Relaxed structures: Ca4Ir

One point defect at a time was put into Ca4Ir: Ca vacancy (12-fold site); Ca vacancy (2-fold site); Ir vacancy. The perfect cell has 40 atoms. Its lattice was held, and the atoms relaxed.

Ca4Ir (Pm-3m), relaxed in AM05 (VASP):
{"group": "Pm-3m", "cell": {"a": 5.547}, "sites": [["Ca", "1a", 0, 0, 0], ["Ca", "3c", 0, 0.5, 0.5], ["Ir", "1b", 0.5, 0.5, 0.5]]}

Ca4Ir (Pm-3m), relaxed in r2SCAN+SOC (our DFT code):
{"group": "Pm-3m", "cell": {"a": 5.6}, "sites": [["Ca", "1a", 0, 0, 0], ["Ca", "3c", 0, 0.5, 0.5], ["Ir", "1b", 0.5, 0.5, 0.5]]}

A neutral Ca vacancy (12-fold site) in Ca4Ir (Pm-3m), 40-atom cell, relaxed in r2SCAN (our DFT code):
{"group": "Pm-3m", "cell": {"a": 11.191}, "sites": [["Ca", "1b", 0.5, 0.5, 0.5], ["Ca", "3c", 0, 0.5, 0.5], ["Ca", "3d", 0, 0, 0.5], ["Ca", "12i", 0, 0.2482, 0.2482], ["Ca", "12j", 0.2495, 0.2495, 0.5], ["Ir", "8g", 0.2497, 0.2497, 0.2497]]}

A neutral Ca vacancy (12-fold site) in Ca4Ir (Pm-3m), 40-atom cell, relaxed in PBEsol (our DFT code):
{"group": "Pm-3m", "cell": {"a": 11.057}, "sites": [["Ca", "1b", 0.5, 0.5, 0.5], ["Ca", "3c", 0, 0.5, 0.5], ["Ca", "3d", 0, 0, 0.5], ["Ca", "12i", 0, 0.248, 0.248], ["Ca", "12j", 0.2496, 0.2496, 0.5], ["Ir", "8g", 0.2499, 0.2499, 0.2499]]}

A neutral Ca vacancy (12-fold site) in Ca4Ir (Pm-3m), 40-atom cell, relaxed in r2SCAN+SOC (our DFT code):
{"group": "Pm-3m", "cell": {"a": 11.201}, "sites": [["Ca", "1b", 0.5, 0.5, 0.5], ["Ca", "3c", 0, 0.5, 0.5], ["Ca", "3d", 0, 0, 0.5], ["Ca", "12i", 0, 0.248, 0.248], ["Ca", "12j", 0.2494, 0.2494, 0.5], ["Ir", "8g", 0.2498, 0.2498, 0.2498]]}

A neutral Ca vacancy (2-fold site) in Ca4Ir (Pm-3m), 40-atom cell, relaxed in r2SCAN (our DFT code):
{"group": "P4/mmm", "cell": {"a": 11.191, "c": 11.191}, "sites": [["Ca", "1b", 0, 0, 0.5], ["Ca", "1c", 0.5, 0.5, 0], ["Ca", "1d", 0.5, 0.5, 0.5], ["Ca", "2e", 0, 0.5, 0.5], ["Ca", "2f", 0, 0.5, 0], ["Ca", "4j", 0.1546, 0.1546, 0], ["Ca", "4k", 0.2664, 0.2664, 0.5], ["Ca", "8s", 0, 0.2479, 0.2721], ["Ca", "8t", 0.2492, 0.5, 0.2341], ["Ir", "2g", 0, 0, 0.1601], ["Ir", "2h", 0.5, 0.5, 0.252], ["Ir", "4i", 0, 0.5, 0.2502]]}

A neutral Ca vacancy (2-fold site) in Ca4Ir (Pm-3m), 40-atom cell, relaxed in PBEsol (our DFT code):
{"group": "P4/mmm", "cell": {"a": 11.057, "c": 11.057}, "sites": [["Ca", "1b", 0, 0, 0.5], ["Ca", "1c", 0.5, 0.5, 0], ["Ca", "1d", 0.5, 0.5, 0.5], ["Ca", "2e", 0, 0.5, 0.5], ["Ca", "2f", 0, 0.5, 0], ["Ca", "4j", 0.1555, 0.1555, 0], ["Ca", "4k", 0.2662, 0.2662, 0.5], ["Ca", "8s", 0, 0.2472, 0.2724], ["Ca", "8t", 0.2492, 0.5, 0.234], ["Ir", "2g", 0, 0, 0.1574], ["Ir", "2h", 0.5, 0.5, 0.2525], ["Ir", "4i", 0, 0.5, 0.2504]]}

A neutral Ca vacancy (2-fold site) in Ca4Ir (Pm-3m), 40-atom cell, relaxed in r2SCAN+SOC (our DFT code):
{"group": "P4/mmm", "cell": {"a": 11.201, "c": 11.201}, "sites": [["Ca", "1b", 0, 0, 0.5], ["Ca", "1c", 0.5, 0.5, 0], ["Ca", "1d", 0.5, 0.5, 0.5], ["Ca", "2e", 0, 0.5, 0.5], ["Ca", "2f", 0, 0.5, 0], ["Ca", "4j", 0.155, 0.155, 0], ["Ca", "4k", 0.2667, 0.2667, 0.5], ["Ca", "8s", 0, 0.2475, 0.2721], ["Ca", "8t", 0.2492, 0.5, 0.2341], ["Ir", "2g", 0, 0, 0.1584], ["Ir", "2h", 0.5, 0.5, 0.2522], ["Ir", "4i", 0, 0.5, 0.2501]]}

A neutral Ir vacancy in Ca4Ir (Pm-3m), 40-atom cell, relaxed in r2SCAN (our DFT code):
{"group": "Pm-3m", "cell": {"a": 11.191}, "sites": [["Ca", "6e", 0, 0, 0.2559], ["Ca", "6f", 0.2501, 0.5, 0.5], ["Ca", "8g", 0.2498, 0.2498, 0.2498], ["Ca", "12h", 0, 0.2504, 0.5], ["Ir", "1b", 0.5, 0.5, 0.5], ["Ir", "3c", 0, 0.5, 0.5], ["Ir", "3d", 0, 0, 0.5]]}

A neutral Ir vacancy in Ca4Ir (Pm-3m), 40-atom cell, relaxed in PBEsol (our DFT code):
{"group": "Pm-3m", "cell": {"a": 11.057}, "sites": [["Ca", "6e", 0, 0, 0.255], ["Ca", "6f", 0.2501, 0.5, 0.5], ["Ca", "8g", 0.2498, 0.2498, 0.2498], ["Ca", "12h", 0, 0.2504, 0.5], ["Ir", "1b", 0.5, 0.5, 0.5], ["Ir", "3c", 0, 0.5, 0.5], ["Ir", "3d", 0, 0, 0.5]]}

A neutral Ir vacancy in Ca4Ir (Pm-3m), 40-atom cell, relaxed in AM05 (VASP):
{"group": "Pm-3m", "cell": {"a": 11.094}, "sites": [["Ca", "6e", 0, 0, 0.2553], ["Ca", "6f", 0.2501, 0.5, 0.5], ["Ca", "8g", 0.2501, 0.2501, 0.2501], ["Ca", "12h", 0, 0.2504, 0.5], ["Ir", "1b", 0.5, 0.5, 0.5], ["Ir", "3c", 0, 0.5, 0.5], ["Ir", "3d", 0, 0, 0.5]]}

A neutral Ir vacancy in Ca4Ir (Pm-3m), 40-atom cell, relaxed in r2SCAN+SOC (our DFT code):
{"group": "Pm-3m", "cell": {"a": 11.201}, "sites": [["Ca", "6e", 0, 0, 0.2557], ["Ca", "6f", 0.2501, 0.5, 0.5], ["Ca", "8g", 0.25, 0.25, 0.25], ["Ca", "12h", 0, 0.2504, 0.5], ["Ir", "1b", 0.5, 0.5, 0.5], ["Ir", "3c", 0, 0.5, 0.5], ["Ir", "3d", 0, 0, 0.5]]}
